Computed properties of YFeC2 (P4/nmm)

This crystal was modelled from ScNiC2 (P4/nmm) by replacing Sc by Lu, then replacing Ni by Fe, then replacing Lu by Y.

How was it computed?
PBEsol: plane-wave DFT (VASP), gave the structure
HSE06: hybrid DFT (our DFT code), at the PBEsol geometry

Computing times, on virtual CPUs of a shared AMD EPYC server
Method | k-points | One run
PBEsol (VASP) | 12×12×6 | not given
OFR2 (VASP) | 12×12×6 | not given
r2SCAN (our DFT code) | 12×12×6 | 76 s on 1 CPU
HSE06 (our DFT code) | 10×10×5 | 69 s on 8 CPUs
HSE03 (our DFT code) | 10×10×5 | 82 s on 8 CPUs
PBEsol+DMFT (w2dynamics) | 14×14×6 | not given
One run is the wall time to compute the 8-atom cell from scratch, at fixed geometry with those k-points, plus any analysis of its bands, orbitals and charges, which differs between methods. DMFT's k-points and times are for primitive cells, which can have fewer atoms, and one run covers its bands and all the iterations of its loop.

The formation energy's elemental references include diamond-cubic C. The anisotropy is the energy with the spins across an axis, as a mean over such directions, less that with them along it. Here that axis is the crystal's main axis of symmetry. It is the spin-orbit part alone, with no dipolar or shape energy, for a perfectly ordered crystal at 0 K, from the magnetic force theorem on a finer k-mesh than the one listed (in the first method, 19×19×9). In tests on 17 metals, PBEsol gave the measured sign for 16, but came within a factor of two for only 10. HSE06 tends to make a metal's bands too wide and its moments too large, so a GGA is often nearer to measurement. Bulk YFeC2 was computed with parallel spins. At its relaxed geometry under PBEsol, the lower of two antiparallel starts ends within 15 meV per magnetic atom, so the true order is left open.

Where are the atoms?
The crystal is tetragonal (P4/nmm). Its primitive cell in POSCAR format:
YFeC2
1.0
3.4739 0 0
0 3.4739 0
0 0 7.3885
C Y Fe
4 2 2
Direct
0.5 0 0.6604
0 0.5 0.3396
0.5 0 0.8543
0 0.5 0.1457
0.5 0 0.3353
0 0.5 0.6647
0 0 0
0.5 0.5 0

What does the calculation predict?
Property | PBEsol | HSE06
Formation energy (eV/atom) | −0.283 | n/a
Spin moment per atom (μB) | 0.19 | 0.39
Volume per atom (Å³) | 11.15 | n/a
Magnetocrystalline anisotropy (positive for an easy axis), in meV/atom | 0.004 | n/a

It has no band gap in PBEsol, and the states at the Fermi level are mainly Fe d. It has none in HSE06 or HSE03 either. Dynamical mean-field theory (PBEsol+DMFT in w2dynamics; U = 6.6 eV and J = 0.82 eV on Fe d) describes the paramagnet at 600 K. Such results depend on U and J. The paramagnet is a Fermi liquid. It has a mass enhancement of 1.7 and no large unscreened d moment.

What is known of its stability?
At 0 K, PBEsol in our DFT code finds no imaginary vibration at the zone centre.